Relaxed structures: C

Biaxial strain was applied to a sheet of pure C in its plane. Positive strain is tensile. Only the atoms relaxed in the strained cells.

A sheet of C, -2.4% biaxial strain in its plane, relaxed in PBEsol (VASP):
2
Lattice="2.4017 0 0 -1.2009 2.0799 0 0 0 13.0008" pbc="T T F"
C 0 0.693 6.5
C 1.201 1.387 6.5

A sheet of C, -1.2% biaxial strain in its plane, relaxed in PBEsol (VASP):
2
Lattice="2.4312 0 0 -1.2156 2.1055 0 0 0 13.0008" pbc="T T F"
C 0 0.702 6.5
C 1.216 1.404 6.5

A sheet of C, +1.2% biaxial strain in its plane, relaxed in PBEsol (VASP):
2
Lattice="2.4903 0 0 -1.2451 2.1567 0 0 0 13.0008" pbc="T T F"
C 0 0.719 6.5
C 1.245 1.438 6.5

A sheet of C, +2.4% biaxial strain in its plane, relaxed in PBEsol (VASP):
2
Lattice="2.5198 0 0 -1.2599 2.1822 0 0 0 13.0008" pbc="T T F"
C 0 0.727 6.5
C 1.26 1.455 6.5
